Rh2Pt3 (I4/mmm)

The starting structure is a calculated one from the Alexandria database (agm003286940).

Method
We optimised the atoms and lattice with plane-wave r2SCAN in our DFT code, keeping the symmetry. We then ran the hybrid HSE06 (our DFT code) on the result. For comparison we relaxed it with PBEsol (our DFT code) and the machine-learned potential PET-MAD-S 1.6.

Computing times, on virtual CPUs of a shared AMD EPYC server
Method | k-points | One run
r2SCAN (our DFT code) | 14×14×14 | 97 s on 1 CPU
r2SCAN (VASP) | 14×14×14 | not given
PBEsol (our DFT code) | 14×14×14 | 63 s on 1 CPU
r2SCAN+SOC (our DFT code) | 14×14×14 | 1.9 min on 2 CPUs
HSE06 (our DFT code) | 13×13×13 | 60 s on 16 CPUs
HISS (our DFT code) | 13×13×13 | 1.7 min on 16 CPUs
PET-MAD-S 1.6 | n/a | under 1 s on 1 CPU
One run is the wall time to compute the 5-atom cell from scratch, at fixed geometry with those k-points, plus any analysis of its bands, orbitals and charges, which differs between methods.

HSE06 tends to make a metal's bands too wide and its moments too large, so a GGA is often nearer to measurement. The density of states is a broadened average over interpolated bands, and can be 20% or more from the value at the Fermi level itself.

Structure
Tetragonal, I4/mmm (No. 139), with a = 2.748 Å, c = 19.410 Å
Rh 4e (0, 0, 0.4015)
Pt 2a (0, 0, 0), 4e (0, 0, 0.1975)

Stability
At 0 K, PBEsol finds no imaginary vibration at the zone centre.

Properties
Property | r2SCAN | HSE06 | PBEsol | PET-MAD-S 1.6
Formation energy (eV/atom) | −0.016 | n/a | −0.014 | −0.057
Volume per atom (Å³) | 14.66 | n/a | 14.41 | 14.71
Bulk modulus (GPa) | n/a | n/a | 292 | 231
Density of states at E_F (states/eV per atom) | 1.72 | 1.22 | 1.75 | n/a
Shear modulus (GPa) | n/a | n/a | 115 | 81
Debye temperature from elasticity (K) | n/a | n/a | 344 | 291
Highest phonon at Γ (cm⁻¹) | n/a | n/a | 220 | 212

It has no band gap in r2SCAN, and the states at the Fermi level are mainly Rh d and Pt d. It has none in HSE06 or HISS either.